Relaxed structures: La2RuIrP2O2

One point defect at a time was put into La2RuIrP2O2: P vacancy; P-on-Ir antisite; N interstitial. The perfect cell has 32 atoms. Its lattice was held, and the atoms relaxed.

La2RuIrP2O2 (P-4m2), relaxed in r2SCAN:
{"group": "P-4m2", "cell": {"a": 4.028, "c": 8.573}, "sites": [["Ir", "1b", 0.5, 0.5, 0], ["La", "2g", 0, 0.5, 0.3552], ["O", "1c", 0.5, 0.5, 0.5], ["O", "1d", 0, 0, 0.5], ["P", "2g", 0, 0.5, 0.8606], ["Ru", "1a", 0, 0, 0]]}

La2RuIrP2O2 (P-4m2), relaxed in PBEsol:
{"group": "P-4m2", "cell": {"a": 4.002, "c": 8.429}, "sites": [["Ir", "1b", 0.5, 0.5, 0], ["La", "2g", 0, 0.5, 0.3543], ["O", "1c", 0.5, 0.5, 0.5], ["O", "1d", 0, 0, 0.5], ["P", "2g", 0, 0.5, 0.8571], ["Ru", "1a", 0, 0, 0]]}

A neutral P vacancy in La2RuIrP2O2 (P-4m2), 32-atom cell, relaxed in r2SCAN:
{"group": "Imm2", "cell": {"a": 8.055, "b": 8.055, "c": 17.146}, "sites": [["Ir", "4d", 0, 0.2458, 0.7519], ["Ir", "4d", 0, 0.2518, 0.2494], ["La", "2a", 0, 0, 0.4267], ["La", "2a", 0, 0, 0.9275], ["La", "2b", 0, 0.5, 0.4275], ["La", "2b", 0, 0.5, 0.926], ["La", "8e", 0.2489, 0.2519, 0.073], ["O", "4c", 0.2484, 0.5, 0.5018], ["O", "4c", 0.2498, 0, 0.4996], ["O", "4d", 0, 0.2498, 0], ["O", "4d", 0, 0.2514, 0.5013], ["P", "2a", 0, 0, 0.1829], ["P", "2a", 0, 0, 0.6824], ["P", "2b", 0, 0.5, 0.1803], ["P", "8e", 0.2474, 0.2526, 0.8165], ["Ru", "4c", 0.2461, 0, 0.2523], ["Ru", "4c", 0.2478, 0.5, 0.2489]]}

A neutral P vacancy in La2RuIrP2O2 (P-4m2), 32-atom cell, relaxed in PBEsol:
{"group": "Imm2", "cell": {"a": 8.004, "b": 8.004, "c": 16.858}, "sites": [["Ir", "4d", 0, 0.2482, 0.2494], ["Ir", "4d", 0, 0.2523, 0.7516], ["La", "2a", 0, 0, 0.4268], ["La", "2a", 0, 0, 0.9257], ["La", "2b", 0, 0.5, 0.4262], ["La", "2b", 0, 0.5, 0.9267], ["La", "8e", 0.2491, 0.2484, 0.0733], ["O", "4c", 0.2485, 0, 0.5015], ["O", "4c", 0.2498, 0.5, 0.4997], ["O", "4d", 0, 0.2486, 0.5011], ["O", "4d", 0, 0.2503, 0.0001], ["P", "2a", 0, 0, 0.1783], ["P", "2b", 0, 0.5, 0.1813], ["P", "2b", 0, 0.5, 0.6809], ["P", "8e", 0.2476, 0.2477, 0.8183], ["Ru", "4c", 0.2472, 0.5, 0.2522], ["Ru", "4c", 0.2481, 0, 0.249]]}

A neutral P-on-Ir antisite in La2RuIrP2O2 (P-4m2), 32-atom cell, relaxed in r2SCAN:
32
Lattice="0 8.0555 0 -8.0555 0 0 4.0277 4.0277 8.5732" pbc="T T T"
Ru -7.994 0.097 0.028
Ru -4.116 0.097 0.028
Ir -2.028 6.167 0.027
P -6.055 1.464 0.436
P -6.055 3.954 0.975
P -2.028 4.096 1.191
P -2.028 8.135 1.208
P -6.055 7.664 1.498
La -4.036 2.026 3.031
La -0.019 2.026 3.031
La -4.027 6.024 3.076
La -0.028 6.024 3.076
O -6.055 2.024 4.243
O -2.028 2.034 4.29
O -4.039 4.024 4.294
O -0.017 4.024 4.294
O -2.028 6.045 4.323
O 2 6.012 4.336
O -4.03 8.068 4.281
O -0.025 8.068 4.281
La -2.028 4.027 5.546
La -2.028 8.079 5.528
La 2 8.072 5.49
La 2 4.017 5.555
P -4.086 10.162 7.343
P 0.031 10.162 7.343
P -4.066 6.146 7.38
P 0.011 6.146 7.38
Ir 2 6.11 8.524
Ru 0.039 8.156 8.508
Ru 3.961 8.156 8.508
Ir -2.028 10.07 8.476

A neutral P-on-Ir antisite in La2RuIrP2O2 (P-4m2), 32-atom cell, relaxed in PBEsol:
32
Lattice="0 8.0044 0 -8.0044 0 0 4.0022 4.0022 8.4292" pbc="T T T"
Ru -7.955 0.068 0.043
Ru -4.079 0.068 0.043
Ir -2.015 6.115 0.024
P -6.017 1.525 0.25
P -6.017 3.883 0.993
P -2.015 4.059 1.206
P -2.015 8.065 1.239
P -6.017 7.687 1.455
La -4.011 2.019 2.973
La -0.019 2.019 2.973
La -4.004 6 3.011
La -0.025 6 3.011
O -6.017 2.015 4.18
O -2.015 2.026 4.218
O -4.014 4.007 4.223
O -0.015 4.007 4.223
O -2.015 6.011 4.243
O -4.008 8.022 4.215
O -0.022 8.022 4.215
O 1.988 5.987 4.256
La -2.015 8.027 5.446
La 1.988 8.025 5.415
La -2.015 4.012 5.467
La 1.988 3.999 5.466
P -4.02 6.091 7.249
P -0.009 6.091 7.249
P -4.046 10.088 7.201
P 0.017 10.088 7.201
Ir 1.988 6.05 8.4
Ru 0.044 8.095 8.376
Ru 3.931 8.095 8.376
Ir -2.015 9.989 8.377

A neutral N interstitial in La2RuIrP2O2 (P-4m2), 32-atom cell, relaxed in r2SCAN:
33
Lattice="0 8.0555 0 -8.0555 0 0 4.0277 4.0277 8.5732" pbc="T T T"
Ru -4.028 4.014 0.042
Ir -6.058 6.042 0.038
Ir -1.997 6.042 0.038
Ru -4.028 8.069 0.042
P -6.064 4.005 1.181
P -1.991 4.005 1.181
P -6.064 8.078 1.181
P -1.991 8.078 1.181
La -4.028 2.014 2.977
La 0 6.042 2.979
La 0 2.014 3.052
La -4.028 6.042 3.118
O -5.985 2.014 4.133
O -2.07 2.014 4.133
O 0 4.085 4.138
O 0 7.998 4.138
O -4.028 4.019 4.298
O -2.005 6.042 4.296
O 2.005 6.042 4.296
O -4.028 8.064 4.298
La -1.955 3.97 5.474
La 1.955 3.97 5.474
La -1.955 8.113 5.474
La 1.955 8.113 5.474
N 0 10.069 5.943
P -4.028 6.042 7.315
P 0 6.042 7.381
P -4.028 10.069 7.381
P 0 10.069 7.513
Ir -2.027 6.042 8.543
Ir 2.027 6.042 8.543
Ru -4.028 4.038 8.554
Ru -4.028 8.046 8.554

A neutral N interstitial in La2RuIrP2O2 (P-4m2), 32-atom cell, relaxed in PBEsol:
33
Lattice="0 8.0044 0 -8.0044 0 0 4.0022 4.0022 8.4292" pbc="T T T"
Ru -4.002 3.987 0.044
Ir -6.022 6.003 0.04
Ir -1.983 6.003 0.04
Ru -4.002 8.019 0.044
P -6.027 3.978 1.194
P -1.977 3.978 1.194
P -6.027 8.028 1.194
P -1.977 8.028 1.194
La -4.002 2.001 2.916
La 0 6.003 2.918
La 0 2.001 3.005
La -4.002 6.003 3.054
O -5.942 2.001 4.065
O -2.062 2.001 4.065
O 0 4.064 4.071
O 0 7.942 4.071
O -4.002 3.994 4.227
O -1.993 6.003 4.224
O 1.993 6.003 4.224
O -4.002 8.013 4.227
La -1.945 3.947 5.391
La 1.945 3.947 5.391
La -1.945 8.06 5.391
La 1.945 8.06 5.391
N 0 10.005 5.795
P -4.002 6.003 7.161
P 0 6.003 7.228
P -4.002 10.005 7.227
P 0 10.005 7.37
Ru -4.002 4.013 8.41
Ir -2.015 6.003 8.399
Ir 2.015 6.003 8.399
Ru -4.002 7.994 8.41
